Relaxed structures: HfPdAgAl

In HfPdAgAl, every Al atom was replaced by Ga, Cd or Sn. Each began in the structure of HfPdAgAl, and the atoms and the lattice relaxed within its symmetry.

HfPdAgAl (F-43m), relaxed in PBEsol+SOC (VASP):
{"group": "F-43m", "cell": {"a": 6.423}, "sites": [["Ag", "4d", 0.25, 0.25, 0.75], ["Al", "4b", 0, 0, 0.5], ["Hf", "4a", 0, 0, 0], ["Pd", "4c", 0.25, 0.25, 0.25]]}

HfPdAgAl (F-43m), relaxed in LAK (VASP):
{"group": "F-43m", "cell": {"a": 6.56}, "sites": [["Ag", "4d", 0.25, 0.25, 0.75], ["Al", "4b", 0, 0, 0.5], ["Hf", "4a", 0, 0, 0], ["Pd", "4c", 0.25, 0.25, 0.25]]}

HfPdAgGa (F-43m), unstable to distortion according to a learned potential, relaxed in PBEsol+SOC (VASP):
{"group": "F-43m", "cell": {"a": 6.408}, "sites": [["Ag", "4d", 0.25, 0.25, 0.75], ["Ga", "4b", 0, 0, 0.5], ["Hf", "4a", 0, 0, 0], ["Pd", "4c", 0.25, 0.25, 0.25]]}

HfPdAgGa (F-43m), unstable to distortion according to a learned potential, relaxed in MS-PBEl (VASP):
{"group": "F-43m", "cell": {"a": 6.431}, "sites": [["Ag", "4d", 0.25, 0.25, 0.75], ["Ga", "4b", 0, 0, 0.5], ["Hf", "4a", 0, 0, 0], ["Pd", "4c", 0.25, 0.25, 0.25]]}

HfPdAgGa (F-43m), unstable to distortion according to a learned potential, relaxed in LAK (VASP):
{"group": "F-43m", "cell": {"a": 6.568}, "sites": [["Ag", "4d", 0.25, 0.25, 0.75], ["Ga", "4b", 0, 0, 0.5], ["Hf", "4a", 0, 0, 0], ["Pd", "4c", 0.25, 0.25, 0.25]]}

HfPdAgGa (F-43m), unstable to distortion according to a learned potential, relaxed in HSE06 (our DFT code):
{"group": "F-43m", "cell": {"a": 6.472}, "sites": [["Ag", "4d", 0.25, 0.25, 0.75], ["Ga", "4b", 0, 0, 0.5], ["Hf", "4a", 0, 0, 0], ["Pd", "4c", 0.25, 0.25, 0.25]]}

HfPdAgCd (F-43m), unstable to distortion according to a learned potential, relaxed in PBEsol+SOC (VASP):
{"group": "F-43m", "cell": {"a": 6.542}, "sites": [["Ag", "4d", 0.25, 0.25, 0.75], ["Cd", "4b", 0, 0, 0.5], ["Hf", "4a", 0, 0, 0], ["Pd", "4c", 0.25, 0.25, 0.25]]}

HfPdAgCd (F-43m), unstable to distortion according to a learned potential, relaxed in MS-PBEl (VASP):
{"group": "F-43m", "cell": {"a": 6.583}, "sites": [["Ag", "4d", 0.25, 0.25, 0.75], ["Cd", "4b", 0, 0, 0.5], ["Hf", "4a", 0, 0, 0], ["Pd", "4c", 0.25, 0.25, 0.25]]}

HfPdAgCd (F-43m), unstable to distortion according to a learned potential, relaxed in LAK (VASP):
{"group": "F-43m", "cell": {"a": 6.74}, "sites": [["Ag", "4d", 0.25, 0.25, 0.75], ["Cd", "4b", 0, 0, 0.5], ["Hf", "4a", 0, 0, 0], ["Pd", "4c", 0.25, 0.25, 0.25]]}

HfPdAgSn (F-43m), unstable to distortion according to a learned potential, relaxed in PBEsol (our DFT code):
{"group": "F-43m", "cell": {"a": 6.611}, "sites": [["Ag", "4d", 0.25, 0.25, 0.75], ["Hf", "4a", 0, 0, 0], ["Pd", "4c", 0.25, 0.25, 0.25], ["Sn", "4b", 0, 0, 0.5]]}

HfPdAgSn (F-43m), unstable to distortion according to a learned potential, relaxed in PBEsol+SOC (VASP):
{"group": "F-43m", "cell": {"a": 6.603}, "sites": [["Ag", "4d", 0.25, 0.25, 0.75], ["Hf", "4a", 0, 0, 0], ["Pd", "4c", 0.25, 0.25, 0.25], ["Sn", "4b", 0, 0, 0.5]]}

HfPdAgSn (F-43m), unstable to distortion according to a learned potential, relaxed in MS-PBEl (VASP):
{"group": "F-43m", "cell": {"a": 6.632}, "sites": [["Ag", "4d", 0.25, 0.25, 0.75], ["Hf", "4a", 0, 0, 0], ["Pd", "4c", 0.25, 0.25, 0.25], ["Sn", "4b", 0, 0, 0.5]]}

HfPdAgSn (F-43m), unstable to distortion according to a learned potential, relaxed in LAK (VASP):
{"group": "F-43m", "cell": {"a": 6.776}, "sites": [["Ag", "4d", 0.25, 0.25, 0.75], ["Hf", "4a", 0, 0, 0], ["Pd", "4c", 0.25, 0.25, 0.25], ["Sn", "4b", 0, 0, 0.5]]}

HfPdAgSn (F-43m), unstable to distortion according to a learned potential, relaxed in HISS (our DFT code):
{"group": "F-43m", "cell": {"a": 6.641}, "sites": [["Ag", "4d", 0.25, 0.25, 0.75], ["Hf", "4a", 0, 0, 0], ["Pd", "4c", 0.25, 0.25, 0.25], ["Sn", "4b", 0, 0, 0.5]]}

HfPdAgSn (F-43m), unstable to distortion according to a learned potential, relaxed in HSE06 (our DFT code):
{"group": "F-43m", "cell": {"a": 6.658}, "sites": [["Ag", "4d", 0.25, 0.25, 0.75], ["Hf", "4a", 0, 0, 0], ["Pd", "4c", 0.25, 0.25, 0.25], ["Sn", "4b", 0, 0, 0.5]]}

HfPdAgSn (F-43m), unstable to distortion according to a learned potential, relaxed in LDA (SIESTA):
{"group": "F-43m", "cell": {"a": 6.551}, "sites": [["Ag", "4d", 0.25, 0.25, 0.75], ["Hf", "4a", 0, 0, 0], ["Pd", "4c", 0.25, 0.25, 0.25], ["Sn", "4b", 0, 0, 0.5]]}

HfPdAgSn (F-43m), held on the lattice of HfPdAgAl, relaxed in r2SCAN (our DFT code):
{"group": "F-43m", "cell": {"a": 6.466}, "sites": [["Ag", "4d", 0.25, 0.25, 0.75], ["Hf", "4a", 0, 0, 0], ["Pd", "4c", 0.25, 0.25, 0.25], ["Sn", "4b", 0, 0, 0.5]]}

HfPdAgSn (F-43m), held on the lattice of HfPdAgAl, relaxed in PBEsol (our DFT code):
{"group": "F-43m", "cell": {"a": 6.432}, "sites": [["Ag", "4d", 0.25, 0.25, 0.75], ["Hf", "4a", 0, 0, 0], ["Pd", "4c", 0.25, 0.25, 0.25], ["Sn", "4b", 0, 0, 0.5]]}

HfPdAgSn (F-43m), held on the lattice of HfPdAgAl, relaxed in PBEsol+SOC (VASP):
{"group": "F-43m", "cell": {"a": 6.423}, "sites": [["Ag", "4d", 0.25, 0.25, 0.75], ["Hf", "4a", 0, 0, 0], ["Pd", "4c", 0.25, 0.25, 0.25], ["Sn", "4b", 0, 0, 0.5]]}

HfPdAgSn (F-43m), held on the lattice of HfPdAgAl, relaxed in MS-PBEl (VASP):
{"group": "F-43m", "cell": {"a": 6.454}, "sites": [["Ag", "4d", 0.25, 0.25, 0.75], ["Hf", "4a", 0, 0, 0], ["Pd", "4c", 0.25, 0.25, 0.25], ["Sn", "4b", 0, 0, 0.5]]}

HfPdAgSn (F-43m), held on the lattice of HfPdAgAl, relaxed in LAK (VASP):
{"group": "F-43m", "cell": {"a": 6.559}, "sites": [["Ag", "4d", 0.25, 0.25, 0.75], ["Hf", "4a", 0, 0, 0], ["Pd", "4c", 0.25, 0.25, 0.25], ["Sn", "4b", 0, 0, 0.5]]}

HfPdAgSn (F-43m), held on the lattice of HfPdAgAl, relaxed in HSE06 (our DFT code):
{"group": "F-43m", "cell": {"a": 6.48}, "sites": [["Ag", "4d", 0.25, 0.25, 0.75], ["Hf", "4a", 0, 0, 0], ["Pd", "4c", 0.25, 0.25, 0.25], ["Sn", "4b", 0, 0, 0.5]]}
